Relaxed structures: CsYAg8

Films of CsYAg8 with (010) faces were cut to different thicknesses. Each has the bulk's composition, and bare surfaces. Indices refer to the conventional cell of the ordered crystal (C2/m). The in-plane lattice was held at the bulk's, and all atoms relaxed.

The (010) surface of CsYAg8 (C2/m), 4.7 Å film, relaxed in PBE:
20
Lattice="9.077 0.0001 0 -4.0637 13.1988 0 0 0 15.3518" pbc="T T F"
Ag 5.468 1.179 5.87
Ag -0.455 12.02 5.87
Ag 2.698 1.43 6.388
Ag 3.999 3.915 6.382
Ag 1.014 9.284 6.382
Ag 2.316 11.768 6.388
Cs -2.032 6.599 6.853
Y 2.507 6.599 6.958
Ag 1.238 3.849 7.166
Ag 3.776 9.35 7.166
Ag 5.807 2.751 8.185
Ag -0.794 10.448 8.185
Y 4.538 0 8.394
Cs 0 0 8.499
Ag 3.046 2.684 8.97
Ag 4.348 5.169 8.964
Ag 0.666 8.03 8.964
Ag 1.967 10.515 8.97
Ag 1.577 5.421 9.482
Ag 3.436 7.778 9.482

The (010) surface of CsYAg8 (C2/m), 7.1 Å film, relaxed in PBE:
30
Lattice="9.077 0.0001 0 -4.0637 13.1988 0 0 0 17.7036" pbc="T T F"
Cs -2.032 6.599 6.066
Ag 1.469 3.794 6.388
Ag 3.544 9.405 6.388
Ag 2.965 1.31 6.499
Ag 5.83 1.431 6.495
Ag -0.817 11.768 6.495
Ag 2.048 11.889 6.499
Ag 4.263 3.881 6.558
Ag 0.75 9.318 6.558
Y 2.507 6.599 6.97
Cs 0 0 8.852
Y 4.538 0 8.852
Ag 2.711 2.874 8.852
Ag 5.736 2.937 8.852
Ag 0.688 4.929 8.852
Ag 4.556 5.493 8.852
Ag 0.457 7.706 8.852
Ag 4.325 8.27 8.852
Ag -0.723 10.262 8.852
Ag 2.303 10.325 8.852
Y 2.507 6.599 10.733
Ag 4.263 3.881 11.146
Ag 0.75 9.318 11.146
Ag 2.965 1.31 11.204
Ag 5.83 1.431 11.208
Ag -0.817 11.768 11.208
Ag 2.048 11.889 11.204
Ag 1.469 3.794 11.316
Ag 3.544 9.405 11.316
Cs -2.032 6.599 11.638

The (010) surface of CsYAg8 (C2/m), 9.4 Å film, relaxed in PBE:
40
Lattice="9.077 0.0001 0 -4.0637 13.1988 0 0 0 20.0554" pbc="T T F"
Cs -2.032 6.599 6.158
Ag 5.596 1.146 6.393
Ag -0.583 12.053 6.393
Ag 1.252 3.965 6.533
Ag 3.761 9.234 6.533
Ag 4.143 4.017 6.588
Ag 0.87 9.182 6.588
Ag 2.846 1.515 6.719
Ag 2.167 11.684 6.719
Y 2.507 6.599 7.328
Cs 0 0 8.295
Ag 5.74 2.824 8.598
Ag -0.727 10.375 8.598
Ag 2.637 3.2 8.934
Ag 2.376 9.999 8.934
Y 4.538 0 8.994
Ag 0.515 5.056 9.067
Ag 4.597 5.383 9.097
Ag 0.416 7.816 9.097
Ag 4.498 8.143 9.067
Ag 2.448 1.217 10.959
Ag 6.53 1.544 10.989
Ag -1.517 11.655 10.989
Ag 2.565 11.982 10.959
Ag 4.408 3.399 11.121
Y 2.507 6.599 11.061
Ag 0.605 9.8 11.121
Ag 1.305 3.775 11.457
Ag 3.708 9.424 11.457
Cs -2.032 6.599 11.76
Y 4.538 0 12.727
Ag 4.199 5.085 13.337
Ag 0.814 8.114 13.337
Ag 2.902 2.582 13.468
Ag 5.793 2.635 13.522
Ag -0.78 10.564 13.522
Ag 2.112 10.616 13.468
Ag 1.449 5.453 13.662
Ag 3.564 7.745 13.662
Cs 0 0 13.897
